Crystal record: C4H12I2CuN20 (P4nc)

C4H12I2CuN20 was built from C4H12Cl2CuN20 (P4nc) by replacing Cl by I.

Structure relaxed by r2SCAN+D3(BJ) in our DFT code. Relaxed separately: the hybrid HSE06+D3(BJ) (our DFT code).

Computing times, on virtual CPUs of a shared AMD EPYC server
Method | k-points | One run
r2SCAN+D3(BJ) (our DFT code) | 2×2×2 | 2.1 min on 4 CPUs
r2SCAN+D3(BJ)-ATM (our DFT code) | 2×2×2 | 97 s on 16 CPUs
HISS (our DFT code) | 1×1×1 | 2 min on 4 CPUs
HSE06+D3(BJ) (our DFT code) | 2×2×2 | 3.4 min on 8 CPUs
PBEsol+DMFT (w2dynamics) | 4×4×4 | not given
One run is the wall time to compute the 78-atom cell from scratch, at fixed geometry with those k-points, plus any analysis of its bands, orbitals and charges, which differs between methods. Semilocal runs correct the energies, forces and stresses of HSE06+D3(BJ) (our DFT code) for a coarse k-mesh, and a single run's time leaves them out. DMFT's k-points and times are for primitive cells, which can have fewer atoms, and one run covers its bands and all the iterations of its loop.

Spin-orbit coupling is left out of the properties listed below, though the crystal holds I. The formation energy's elemental references include diamond-cubic C and the I2 molecule. HSE06+D3(BJ) (our DFT code): In tests on layered crystals, this functional made a layer's own lattice about 1% too small, and put the layers about 3% too close. The HSE06+D3(BJ) k-mesh is coarse, which can put its gap about 0.05 eV off. Bulk C4H12I2CuN20 was computed with parallel spins. At its relaxed geometry under rVV10, one antiparallel start ends within 15 meV per magnetic atom, so the true order is left open.

data_C4H12I2CuN20
_symmetry_space_group_name_H-M 'P4nc'
_symmetry_Int_Tables_number 104
_cell_length_a 9.68
_cell_length_b 9.68
_cell_length_c 10.134
_cell_angle_alpha 90
_cell_angle_beta 90
_cell_angle_gamma 90
loop_
_atom_site_label
_atom_site_fract_x
_atom_site_fract_y
_atom_site_fract_z
H1 0.3016 0.4296 0.3287
H2 0.2396 0.103 0.1433
H3 0.3492 0.2429 0.1475
C1 0.2012 0.2391 0.2882
N1 0.2229 0.3622 0.3455
N2 0.1258 0.385 0.4391
N3 0.0461 0.2804 0.4385
N4 0.0889 0.1864 0.3468
N5 0.2814 0.1814 0.1959
I1 0 0 0.6563
I2 0 0 0.0438
Cu1 0 0 0.3368

At 0 K, r2SCAN+D3(BJ) finds a vibration that is very soft or unstable.

Property | Method and value
Band gap (eV) | r2SCAN+D3(BJ) gives 1.07, HSE06+D3(BJ) gives 2.83
Formation energy (eV/atom) | r2SCAN+D3(BJ) gives 0.001, HSE06+D3(BJ) gives −0.010
Spin moment per atom (μB) | r2SCAN+D3(BJ) gives 0.03, HSE06+D3(BJ) gives 0.03
Volume per atom (Å³) | r2SCAN+D3(BJ) gives 12.17, HSE06+D3(BJ) gives 12.18

In r2SCAN+D3(BJ) the valence edge is mainly I p and Cu d; the conduction edge is mainly Cu d and N p. Local-orbital LDA in the program GPAW disagrees on the band gap, giving 0.29 eV. r2SCAN-L in the program VASP has no result, as it failed a test of convergence. Dynamical mean-field theory (PBEsol+DMFT in w2dynamics; U = 9.4 eV and J = 0.98 eV on Cu d; a static U of 3 eV on I p and 6 eV on N p) describes the paramagnet at 600 K. Such results depend on U and J, and a gap is typically 0.6 eV off. The paramagnet is an insulator, whose states are 20% Cu d just below the gap and 71% just above. It has a gap of about 2.0 eV and unscreened d moments of up to 0.7 μB.